Relaxed structures: ZrTi3N4

In ZrTi3N4, every Ti atom was replaced by V, Ru or Hf. Each began in the structure of ZrTi3N4, and the atoms and the lattice relaxed within its symmetry.

ZrTi3N4 (Cmmm), relaxed in PBEsol (VASP):
{"group": "Cmmm", "cell": {"a": 6.087, "b": 8.6, "c": 3.048}, "sites": [["N", "4h", 0.2376, 0.5, 0.5], ["N", "4i", 0, 0.2562, 0], ["Ti", "2b", 0, 0.5, 0], ["Ti", "4f", 0.25, 0.25, 0.5], ["Zr", "2a", 0, 0, 0]]}

ZrV3N4 (Cmmm), spin-polarized, unstable to distortion according to a learned potential, relaxed in PBEsol (VASP):
{"group": "Cmmm", "cell": {"a": 5.932, "b": 8.428, "c": 2.989}, "sites": [["N", "4h", 0.2329, 0.5, 0.5], ["N", "4i", 0, 0.2589, 0], ["V", "2b", 0, 0.5, 0], ["V", "4f", 0.25, 0.25, 0.5], ["Zr", "2a", 0, 0, 0]]}

ZrHf3N4 (Cmmm), held on the lattice of ZrTi3N4, relaxed in PBEsol (VASP):
{"group": "Cmmm", "cell": {"a": 6.087, "b": 8.6, "c": 3.048}, "sites": [["Hf", "2b", 0, 0.5, 0], ["Hf", "4f", 0.25, 0.25, 0.5], ["N", "4h", 0.2449, 0.5, 0.5], ["N", "4i", 0, 0.2525, 0], ["Zr", "2a", 0, 0, 0]]}
